Relaxed structures: MnPd6Bi

In MnPd6Bi, one Pd atom in 24 (next to 2 Bi, 2 Mn and 8 Pd) was replaced by Ni or Pt. All runs used one cell of 32 atoms, in which the atoms and the lattice relaxed.

Ni substituting for Pd (next to 2 Bi, 2 Mn and 8 Pd) in MnPd6Bi (P4/mmm), 1 in 24, spin-polarized, relaxed in r2SCAN:
32
Lattice="0 8.0433 0 -7.95 0 0 -3.975 -4.0216 7.9733" pbc="T T T"
Mn -3.975 -0.007 0.022
Pd -6.036 2.011 0.028
Pd -1.914 2.011 0.028
Mn -3.975 4.029 0.022
Pd -5.972 6.032 0.008
Pd -1.978 6.032 0.008
Ni -7.95 2.011 1.813
Pd -6.016 0.022 1.899
Pd -1.934 0.022 1.899
Pd -3.975 2.011 1.88
Pd -6.016 3.999 1.899
Pd -1.934 3.999 1.899
Pd -7.95 6.032 1.9
Pd -3.975 6.032 1.904
Pd -9.872 2.011 3.943
Pd -6.028 2.011 3.943
Bi -7.95 -0.014 4.01
Bi -3.975 0.016 3.972
Bi -7.95 4.036 4.01
Bi -3.975 4.006 3.972
Pd -5.957 6.032 3.984
Pd -1.993 6.032 3.984
Pd -3.975 2.011 6.044
Pd -7.95 -2.011 6.124
Pd -3.975 -2.011 6.062
Pd -9.937 0 6.085
Pd -5.963 0 6.085
Pd -7.95 2.011 6.098
Pd -9.937 4.022 6.085
Pd -5.963 4.022 6.085
Mn -3.975 0.008 7.966
Mn -3.975 4.014 7.966

Ni substituting for Pd (next to 2 Bi, 2 Mn and 8 Pd) in MnPd6Bi (P4/mmm), 1 in 24, spin-polarized, relaxed in PBEsol:
32
Lattice="0 7.9407 0 -7.905 0 0 -3.9525 -3.9704 7.8694" pbc="T T T"
Mn -7.905 0.02 0.007
Mn -3.952 -0.006 0.013
Pd -5.992 1.985 0.022
Pd -1.913 1.985 0.022
Mn -7.905 3.951 0.007
Mn -3.952 3.976 0.013
Pd -5.927 5.956 0.009
Pd -1.978 5.956 0.009
Ni -7.905 1.985 1.823
Pd -3.952 1.985 1.837
Pd -5.969 0.023 1.862
Pd -1.936 0.023 1.862
Pd -5.969 3.947 1.862
Pd -1.936 3.947 1.862
Pd -7.905 5.956 1.85
Pd -3.952 5.956 1.875
Bi -7.905 0.013 3.928
Bi -3.952 0.006 3.928
Pd -9.855 1.985 3.906
Pd -5.955 1.985 3.906
Bi -7.905 3.958 3.928
Bi -3.952 3.964 3.928
Pd -9.864 5.956 3.932
Pd -5.946 5.956 3.932
Pd -3.952 -1.985 5.98
Pd -9.88 -0.001 6.015
Pd -5.93 -0.001 6.015
Pd -7.905 1.985 6.016
Pd -3.952 1.985 6.007
Pd -9.88 3.971 6.015
Pd -5.93 3.971 6.015
Pd -7.905 -1.985 6.051

Pt substituting for Pd (next to 2 Bi, 2 Mn and 8 Pd) in MnPd6Bi (P4/mmm), 1 in 24, spin-polarized, relaxed in r2SCAN:
32
Lattice="0 8.0216 0 -8.0187 0 0 -4.0094 -4.0108 7.983" pbc="T T T"
Mn -8.019 0 0.003
Mn -8.019 4.011 0.003
Mn -4.009 4.016 0.004
Pd -6.019 6.016 0.001
Pd -1.999 6.016 0.001
Mn -4.009 8.017 0.004
Pd -6.015 0.002 1.899
Pd -2.004 0.002 1.899
Pt -8.019 2.005 1.854
Pd -4.009 2.005 1.903
Pd -6.015 4.009 1.899
Pd -2.004 4.009 1.899
Pd -8.019 6.016 1.904
Pd -4.009 6.016 1.898
Pd -6.013 -2.005 3.991
Pd -2.006 -2.005 3.991
Bi -8.019 -0.005 4.003
Bi -4.009 0.002 3.995
Pd -10.009 2.005 3.98
Pd -6.029 2.005 3.98
Bi -8.019 4.016 4.003
Bi -4.009 4.009 3.995
Pd -8.019 -2.005 6.102
Pd -4.009 -2.005 6.078
Pd -10.024 0.002 6.087
Pd -6.013 0.002 6.087
Pd -8.019 2.005 6.093
Pd -4.009 2.005 6.074
Pd -10.024 4.009 6.087
Pd -6.013 4.009 6.087
Pd -10.017 -2.005 7.979
Pd -6.02 -2.005 7.979

Pt substituting for Pd (next to 2 Bi, 2 Mn and 8 Pd) in MnPd6Bi (P4/mmm), 1 in 24, spin-polarized, relaxed in PBEsol:
32
Lattice="0 7.9464 0 -7.9443 0 0 -3.9721 -3.9732 7.8924" pbc="T T T"
Mn -7.944 -0.001 0.003
Mn -7.944 3.974 0.003
Mn -3.972 3.978 0.003
Pd -5.965 5.96 0.002
Pd -1.979 5.96 0.002
Mn -3.972 7.942 0.003
Pt -7.944 1.987 1.819
Pd -5.96 0.002 1.866
Pd -1.984 0.002 1.866
Pd -3.972 1.987 1.871
Pd -5.96 3.972 1.866
Pd -1.984 3.972 1.866
Pd -7.944 5.96 1.873
Pd -3.972 5.96 1.861
Pd -5.95 -1.987 3.946
Pd -1.994 -1.987 3.946
Bi -3.972 0.005 3.948
Pd -9.911 1.987 3.934
Pd -5.977 1.987 3.934
Bi -3.972 3.968 3.948
Bi -7.944 -0.01 3.962
Bi -7.944 3.984 3.962
Pd -7.944 -1.987 6.039
Pd -3.972 -1.987 6.026
Pd -9.932 0.002 6.029
Pd -5.956 0.002 6.029
Pd -7.944 1.987 6.037
Pd -3.972 1.987 6.016
Pd -9.932 3.971 6.029
Pd -5.956 3.971 6.029
Pd -9.921 -1.987 7.888
Pd -5.968 -1.987 7.888
